Relaxed structures: Ti2O

In Ti2O, every Ti atom was replaced by V or Sn. Each began in the structure of Ti2O, and the atoms and the lattice relaxed within its symmetry.

Ti2O (P-3m1), relaxed in MS-B86bl (VASP):
{"group": "P-3m1", "cell": {"a": 2.972, "c": 4.83}, "sites": [["O", "1a", 0, 0, 0], ["Ti", "2d", "1/3", "2/3", 0.2689]]}

V2O (P-3m1), relaxed in MS-B86bl (VASP):
{"group": "P-3m1", "cell": {"a": 2.683, "c": 5.061}, "sites": [["O", "1a", 0, 0, 0], ["V", "2d", "1/3", "2/3", 0.2762]]}

Sn2O (P-3m1), unstable to distortion according to a learned potential, relaxed in r2SCAN (our DFT code):
{"group": "P-3m1", "cell": {"a": 3.19, "c": 6.695}, "sites": [["O", "1a", 0, 0, 0], ["Sn", "2d", "1/3", "2/3", 0.2486]]}

Sn2O (P-3m1), unstable to distortion according to a learned potential, relaxed in LAK (VASP) (doubtful: it relaxed to a cell whose proportions differ from the given one's by over 8%):
{"group": "P-3m1", "cell": {"a": 3.236, "c": 7.352}, "sites": [["O", "1a", 0, 0, 0], ["Sn", "2d", "1/3", "2/3", 0.2292]]}

Sn2O (P-3m1), unstable to distortion according to a learned potential, relaxed in MS-B86bl (VASP):
{"group": "P-3m1", "cell": {"a": 3.219, "c": 6.413}, "sites": [["O", "1a", 0, 0, 0], ["Sn", "2d", "1/3", "2/3", 0.26]]}

Sn2O (P-3m1), unstable to distortion according to a learned potential, relaxed in HSE06 (our DFT code):
{"group": "P-3m1", "cell": {"a": 3.203, "c": 6.512}, "sites": [["O", "1a", 0, 0, 0], ["Sn", "2d", "1/3", "2/3", 0.254]]}

V2O (P-3m1), held on the lattice of Ti2O, relaxed in LDA (our DFT code):
{"group": "P-3m1", "cell": {"a": 2.931, "c": 4.665}, "sites": [["O", "1a", 0, 0, 0], ["V", "2d", "1/3", "2/3", 0.2589]]}

V2O (P-3m1), held on the lattice of Ti2O, relaxed in LAK (VASP):
{"group": "P-3m1", "cell": {"a": 2.977, "c": 4.899}, "sites": [["O", "1a", 0, 0, 0], ["V", "2d", "1/3", "2/3", 0.2694]]}

V2O (P-3m1), held on the lattice of Ti2O, relaxed in MS-B86bl (VASP):
{"group": "P-3m1", "cell": {"a": 2.972, "c": 4.83}, "sites": [["O", "1a", 0, 0, 0], ["V", "2d", "1/3", "2/3", 0.2669]]}

V2O (P-3m1), held on the lattice of Ti2O, relaxed in HSE06 (our DFT code):
{"group": "P-3m1", "cell": {"a": 2.934, "c": 4.793}, "sites": [["O", "1a", 0, 0, 0], ["V", "2d", "1/3", "2/3", 0.2677]]}
